Computed properties of NaTiNb2O6 (P4/mmm)

This crystal was built from KScNb2O6 (P4/mmm; itself made from SrTiO3 by substitution) by replacing K by Na, then replacing Sc by Ti.

We optimised the atoms and lattice with plane-wave PBE in VASP, keeping the symmetry. For comparison we relaxed it with the machine-learned potential MACE-MPA-0.

Computing times, on virtual CPUs of a shared server
Method | k-points | One run
PBE (VASP) | 7×7×4 | 4.3 min on 2 CPUs
MACE-MPA-0 | n/a | under 1 s on 1 CPU
One run is the wall time to compute the 10-atom cell from scratch, at fixed geometry with those k-points, plus any analysis of its bands, orbitals and charges, which differs between methods.

A machine-learned potential finds that this structure, once disturbed, distorts and gains at least 257 meV per atom. The last PBE run on this cell left a force of 0.21 eV/Å and a stress of 1.6 GPa, so it isn't at rest in the electronic state that this run found. The density of states is a broadened average over interpolated bands, and can be 20% or more from the value at the Fermi level itself. The orbitals' densities at the program's own Fermi level add up to more than the PBE density of states. Two such values in three are over 10% too low, and some by half. PBE often misses the gap of magnetic compounds like this one. The spins were started parallel, and another order may lie lower.

{"space_group": "P4/mmm (No. 123)", "abc_angstrom": [3.986, 3.986, 7.906], "angles": [90, 90, 90], "sites": [["O", "4i", 0, 0.5, 0.268], ["O", "1c", 0.5, 0.5, 0], ["O", "1d", 0.5, 0.5, 0.5], ["Na", "1a", 0, 0, 0], ["Ti", "1b", 0, 0, 0.5], ["Nb", "2h", 0.5, 0.5, 0.2524]]}

Property | Method and value
Formation energy (eV/atom) | PBE gives −2.242
Spin moment per atom (μB) | PBE gives 0.22
Volume per atom (Å³) | PBE gives 12.56, MACE-MPA-0 gives 12.87
Density of states at E_F (states/eV per atom) | PBE gives 0.32

It has no band gap in PBE, and the states at the Fermi level are mainly Nb d and Ti d.

At 0 K, MACE-MPA-0 finds it unstable, with imaginary vibration at the zone centre (down to 195i cm⁻¹).